Relaxed structures: NaSbSeTe

Films of NaSbSeTe with (11-20) faces were cut to different thicknesses. Each has the bulk's composition, and bare surfaces. Indices refer to the conventional cell of the ordered crystal (R3m). The in-plane lattice was held at the bulk's, and all atoms relaxed.

The (11-20) surface of NaSbSeTe (R3m), 4.2 Å film, relaxed in PBEsol (VASP):
8
Lattice="7.6618 0.0029 0 -2.3255 6.927 0 0 0 15.1104" pbc="T T F"
Te 3.982 0.108 6.506
Na 1.224 1.798 6.649
Sb 4.086 5.137 6.697
Se 6.374 3.354 6.838
Se 5.211 6.818 8.273
Sb 5.249 1.674 8.413
Na 0.061 5.262 8.461
Te 2.819 3.571 8.604

The (11-20) surface of NaSbSeTe (R3m), 6.3 Å film, relaxed in PBEsol (VASP):
12
Lattice="7.6618 0.0029 0 -2.3255 6.927 0 0 0 17.2208" pbc="T T F"
Te 3.845 0.18 6.401
Na 1.137 1.646 6.487
Sb 4.414 5.011 6.617
Se -1.193 3.586 6.67
Sb 4.953 1.555 8.61
Te 2.806 3.551 8.61
Na 0.127 5.408 8.61
Se 5.059 6.755 8.61
Se -1.193 3.586 10.55
Sb 4.414 5.011 10.603
Na 1.137 1.646 10.734
Te 3.845 0.18 10.82

The (11-20) surface of NaSbSeTe (R3m), 8.4 Å film, relaxed in PBEsol (VASP):
16
Lattice="7.6618 0.0029 0 -2.3255 6.927 0 0 0 19.3312" pbc="T T F"
Te 3.998 0.092 6.4
Na 1.161 1.709 6.496
Se 6.385 3.412 6.632
Sb 4.146 5.204 6.705
Sb 5.246 1.748 8.322
Na 0.064 5.234 8.375
Se 5.228 6.834 8.404
Te 2.779 3.491 8.485
Te 3.942 0.027 10.846
Se 6.39 3.37 10.928
Na 1.227 1.77 10.957
Sb 4.083 5.211 11.009
Sb 5.309 1.741 12.626
Se 5.222 6.875 12.699
Na -0.002 5.172 12.835
Te 2.835 3.556 12.932

The (11-20) surface of NaSbSeTe (R3m), 10.6 Å film, relaxed in PBEsol (VASP):
20
Lattice="7.6618 0.0029 0 -2.3255 6.927 0 0 0 21.4416" pbc="T T F"
Te 3.888 0.138 6.434
Na 1.2 1.733 6.457
Se 6.356 3.496 6.588
Sb 4.29 5.098 6.661
Sb 5.152 1.669 8.437
Se 5.186 6.869 8.374
Na 0.047 5.232 8.507
Te 2.839 3.545 8.671
Te 3.93 0.069 10.721
Na 1.08 1.543 10.721
Se 6.46 3.568 10.721
Sb 4.297 5.104 10.721
Te 2.839 3.545 12.77
Na 0.047 5.232 12.934
Sb 5.152 1.669 13.005
Se 5.186 6.869 13.068
Sb 4.29 5.098 14.781
Se 6.356 3.496 14.854
Te 3.888 0.138 15.008
Na 1.2 1.733 14.984
